Relaxed structures: CoCuAl2

Biaxial strain was applied to CoCuAl2 in the (10-10) plane. Positive strain is tensile. The atoms and the rest of the lattice relaxed, so that the only stress is the imposed one.

CoCuAl2 (R3m), +1% biaxial strain in the (10-10) plane, spin-polarized, relaxed in PBE (VASP):
{"group": "Cm", "cell": {"a": 4.709, "b": 2.775, "c": 8.47, "beta": 101.0}, "sites": [["Al", "2a", 0.2567, 0, 0.7631], ["Al", "2a", 0.488, 0, 0.4759], ["Co", "2a", 0.2492, 0.5, 0.2514], ["Cu", "2a", 0.0061, 0, 0.0096]]}

CoCuAl2 (R3m), +2% biaxial strain in the (10-10) plane, spin-polarized, relaxed in PBE (VASP):
{"group": "Cm", "cell": {"a": 4.664, "b": 2.802, "c": 8.556, "beta": 101.11}, "sites": [["Al", "2a", 0.2594, 0, 0.7634], ["Al", "2a", 0.4837, 0, 0.4753], ["Co", "2a", 0.2475, 0.5, 0.2514], ["Cu", "2a", 0.0094, 0, 0.0099]]}

CoCuAl2 (R3m), +3% biaxial strain in the (10-10) plane, spin-polarized, relaxed in PBE (VASP):
{"group": "Cm", "cell": {"a": 4.617, "b": 2.83, "c": 8.644, "beta": 101.27}, "sites": [["Al", "2a", 0.2627, 0, 0.7639], ["Al", "2a", 0.4785, 0, 0.4742], ["Co", "2a", 0.2454, 0.5, 0.2515], ["Cu", "2a", 0.0134, 0, 0.0105]]}

CoCuAl2 (R3m), +3% biaxial strain in the (10-10) plane, other dimensions held, spin-polarized, relaxed in PBE (VASP):
{"group": "Cm", "cell": {"a": 4.759, "b": 2.83, "c": 8.626, "beta": 100.6}, "sites": [["Al", "2a", 0.0162, 0.5, 0.5259], ["Al", "2a", 0.2402, 0.5, 0.2358], ["Co", "2a", 0.2517, 0, 0.7488], ["Cu", "2a", 0.4919, 0.5, 0.9895]]}
